Relaxed structures: Hf2ZrSnO8

In Hf2ZrSnO8, every Sn atom was replaced by Si, V or Pb. Each began in the structure of Hf2ZrSnO8, and the atoms and the lattice relaxed within its symmetry.

Hf2ZrSnO8 (P-42m), relaxed in r2SCAN (VASP):
{"group": "P-42m", "cell": {"a": 5.087, "c": 5.124}, "sites": [["Hf", "2f", 0, 0.5, 0.5], ["O", "4n", 0.2258, 0.2258, 0.2193], ["O", "4n", 0.2849, 0.2849, 0.7056], ["Sn", "1a", 0, 0, 0], ["Zr", "1d", 0.5, 0.5, 0]]}

Hf2ZrSnO8 (P-42m), relaxed in PBEsol (GPAW):
{"group": "P-42m", "cell": {"a": 5.098, "c": 5.08}, "sites": [["Hf", "2f", 0, 0.5, 0.5], ["O", "4n", 0.2206, 0.2206, 0.2306], ["O", "4n", 0.2896, 0.2896, 0.7158], ["Sn", "1a", 0, 0, 0], ["Zr", "1d", 0.5, 0.5, 0]]}

Hf2ZrSnO8 (P-42m), relaxed in AM05 (VASP):
{"group": "P-42m", "cell": {"a": 5.08, "c": 5.093}, "sites": [["Hf", "2f", 0, 0.5, 0.5], ["O", "4n", 0.224, 0.224, 0.2255], ["O", "4n", 0.2871, 0.2871, 0.7096], ["Sn", "1a", 0, 0, 0], ["Zr", "1d", 0.5, 0.5, 0]]}

Hf2ZrSnO8 (P-42m), relaxed in TPSS (VASP):
{"group": "P-42m", "cell": {"a": 5.114, "c": 5.119}, "sites": [["Hf", "2f", 0, 0.5, 0.5], ["O", "4n", 0.2234, 0.2234, 0.2273], ["O", "4n", 0.2864, 0.2864, 0.7122], ["Sn", "1a", 0, 0, 0], ["Zr", "1d", 0.5, 0.5, 0]]}

Hf2ZrSnO8 (P-42m), relaxed in mBEEF (VASP):
{"group": "P-42m", "cell": {"a": 5.055, "c": 5.259}, "sites": [["Hf", "2f", 0, 0.5, 0.5], ["O", "4n", 0.2409, 0.2409, 0.1918], ["O", "4n", 0.2668, 0.2668, 0.6847], ["Sn", "1a", 0, 0, 0], ["Zr", "1d", 0.5, 0.5, 0]]}

Hf2ZrSiO8 (P-42m), relaxed in r2SCAN (VASP):
{"group": "P-42m", "cell": {"a": 4.99, "c": 5.01}, "sites": [["Hf", "2f", 0, 0.5, 0.5], ["O", "4n", 0.1933, 0.1933, 0.1931], ["O", "4n", 0.303, 0.303, 0.6928], ["Si", "1a", 0, 0, 0], ["Zr", "1d", 0.5, 0.5, 0]]}

Hf2ZrSiO8 (P-42m), relaxed in PBEsol (GPAW):
{"group": "P-42m", "cell": {"a": 5.001, "c": 4.984}, "sites": [["Hf", "2f", 0, 0.5, 0.5], ["O", "4n", 0.1942, 0.1942, 0.198], ["O", "4n", 0.3035, 0.3035, 0.698], ["Si", "1a", 0, 0, 0], ["Zr", "1d", 0.5, 0.5, 0]]}

Hf2ZrSiO8 (P-42m), relaxed in mBEEF (VASP):
{"group": "P-42m", "cell": {"a": 4.979, "c": 5.014}, "sites": [["Hf", "2f", 0, 0.5, 0.5], ["O", "4n", 0.1932, 0.1932, 0.191], ["O", "4n", 0.3031, 0.3031, 0.6912], ["Si", "1a", 0, 0, 0], ["Zr", "1d", 0.5, 0.5, 0]]}

Hf2ZrVO8 (P-42m), spin-polarized, relaxed in PBEsol (GPAW):
{"group": "P-42m", "cell": {"a": 5.039, "c": 5.013}, "sites": [["Hf", "2f", 0, 0.5, 0.5], ["O", "4n", 0.206, 0.206, 0.2194], ["O", "4n", 0.2956, 0.2956, 0.7105], ["V", "1a", 0, 0, 0], ["Zr", "1d", 0.5, 0.5, 0]]}

Hf2ZrVO8 (P-42m), spin-polarized, relaxed in mBEEF (VASP):
{"group": "P-42m", "cell": {"a": 5.046, "c": 5.017}, "sites": [["Hf", "2f", 0, 0.5, 0.5], ["O", "4n", 0.2027, 0.2027, 0.2257], ["O", "4n", 0.2972, 0.2972, 0.7095], ["V", "1a", 0, 0, 0], ["Zr", "1d", 0.5, 0.5, 0]]}

Hf2ZrPbO8 (P-42m), unstable to distortion according to a learned potential, relaxed in PBEsol (GPAW):
{"group": "P-42m", "cell": {"a": 5.15, "c": 5.117}, "sites": [["Hf", "2f", 0, 0.5, 0.5], ["O", "4n", 0.2244, 0.2244, 0.248], ["O", "4n", 0.2902, 0.2902, 0.7241], ["Pb", "1a", 0, 0, 0], ["Zr", "1d", 0.5, 0.5, 0]]}

Hf2ZrPbO8 (P-42m), unstable to distortion according to a learned potential, relaxed in AM05 (VASP):
{"group": "P-42m", "cell": {"a": 5.135, "c": 5.123}, "sites": [["Hf", "2f", 0, 0.5, 0.5], ["O", "4n", 0.2272, 0.2272, 0.2439], ["O", "4n", 0.2886, 0.2886, 0.7183], ["Pb", "1a", 0, 0, 0], ["Zr", "1d", 0.5, 0.5, 0]]}

Hf2ZrPbO8 (P-42m), unstable to distortion according to a learned potential, relaxed in TPSS (VASP):
{"group": "P-42m", "cell": {"a": 5.174, "c": 5.152}, "sites": [["Hf", "2f", 0, 0.5, 0.5], ["O", "4n", 0.2273, 0.2273, 0.251], ["O", "4n", 0.2866, 0.2866, 0.7256], ["Pb", "1a", 0, 0, 0], ["Zr", "1d", 0.5, 0.5, 0]]}

Hf2ZrPbO8 (P-42m), unstable to distortion according to a learned potential, relaxed in mBEEF (VASP):
{"group": "P-42m", "cell": {"a": 5.147, "c": 5.131}, "sites": [["Hf", "2f", 0, 0.5, 0.5], ["O", "4n", 0.2244, 0.2244, 0.2443], ["O", "4n", 0.2905, 0.2905, 0.7176], ["Pb", "1a", 0, 0, 0], ["Zr", "1d", 0.5, 0.5, 0]]}
